Relaxed structures: CoPtNi

In CoPtNi, every Pt atom was replaced by Al, Mn or Pd. Each began in the structure of CoPtNi, and the atoms and the lattice relaxed within its symmetry.

CoMnNi (P3m1), held on the lattice of CoPtNi, spin-polarized, relaxed in PBEsol (VASP) (doubtful):
{"group": "P3m1", "cell": {"a": 2.618, "c": 6.212}, "sites": [["Co", "1b", "1/3", "2/3", 0.6706], ["Mn", "1c", "2/3", "1/3", 0.3311], ["Ni", "1a", 0, 0, 0.9983]]}
